Relaxed structures: WSTe

Sheets with different numbers of (0001) layers were taken from layered WSTe, stacked as in the bulk. Indices refer to the conventional cell of the ordered crystal (R3m). Each sheet stands free in vacuum, and its atoms and in-plane lattice relaxed.

A sheet of WSTe (R3m), 4 layers, relaxed in PBE+D3(BJ) (GPAW):
12
Lattice="3.3211 0 0 -1.6606 2.8762 0 0 0 35.5404" pbc="T T F"
S 0 1.917 6.462
W 0 0 7.946
Te 0 1.917 9.866
S 0 0 12.861
W 1.661 0.959 14.344
Te 0 0 16.263
S 1.661 0.959 19.266
W 0 1.917 20.751
Te 1.661 0.959 22.67
S 0 1.917 25.675
W 0 0 27.162
Te 0 1.917 29.084
